Crystal record: Er2Fe17C2 (C2/m)

The starting structure is Materials Project mp-1225775.

VASP relaxed the atoms and the lattice in PBE, with PBE PAW potentials (C, Fe_pv, Er_3), a 520 eV cutoff, Gaussian smearing of 0.1 eV and 4×4×4 k-points along the computed cell's own vectors. The spins are collinear and spin–orbit coupling is left out, so no moment has an orbital part. An atom's moment is the part within a sphere round it, so the atoms' moments needn't add up to the cell's. In a test, such moments on V to Ni lay typically 0.2 to 0.4 μB from measured ordered moments.

Computing times, on virtual CPUs of a shared Intel Xeon server
Method | k-points | Work | Runs | Total CPU time
PBE (VASP) | 4×4×4 | 1 cell of 21 atoms, relaxed | 2 | 2.4 h
A total includes any relaxation, mostly from another method's geometry, and further runs for band edges, spin states, other properties or references, whose cells and meshes can differ.

The 4f electrons of Er are frozen in the core, as in Er³⁺, so no computed moment includes theirs. By Hund's rules the free ion has 9 μB, from spin and orbit together, and a crystal's field can lower that. The PBE formation energy is against the pure elements, each relaxed by the same method, and has no fitted corrections. In a test on known compounds, such values lay typically 0.05 eV per atom from measured enthalpies, and over 0.18 in one case of ten. It doesn't show whether the crystal is stable against other compounds.

The crystal is monoclinic, C2/m (No. 12), with a = 9.627 Å, b = 8.501 Å, c = 6.470 Å, β = 98.8°. These and the sites are of the conventional cell, and the computed one has 21 atoms.

Element | Site | Position | Spin moment in PBE, without the 4f electrons of Er (μB)
C | 4f | 1/4, 1/4, 1/2 | −0.13
Fe | 4i | 0.0961, 0, 0.9036 | 2.60
Fe | 4g | 0, 0.2904, 0 | 2.39
Fe | 8j | 0.1427, 0.1424, 0.2844 | 1.69
Fe | 4i | 0.3445, 0, 0.1468 | 2.51
Fe | 8j | 0.4016, 0.2531, 0.3418 | 2.07
Fe | 2c | 0, 0, 1/2 | 2.49
Fe | 4e | 1/4, 1/4, 0 | 2.30
Er | 4i | 0.6542, 0, 0.3360 | −0.38

Net spin moment of the 21-atom cell, without the 4f electrons of Er: PBE gives 35.47 μB
Formation energy: PBE gives −0.071 eV/atom
Volume: PBE gives 12.46 Å³ per atom

In PBE the state given has antiparallel spins that don't cancel, and no gap or one of under 0.1 eV. Its spins started with sizes of 3 μB on Fe. The crystal was relaxed from a start with parallel spins. No other order was tried, so the true one is left open. The relaxation kept the symmetry of the atoms and their starting spins. Any distortions of under 0.02 Å were then averaged out.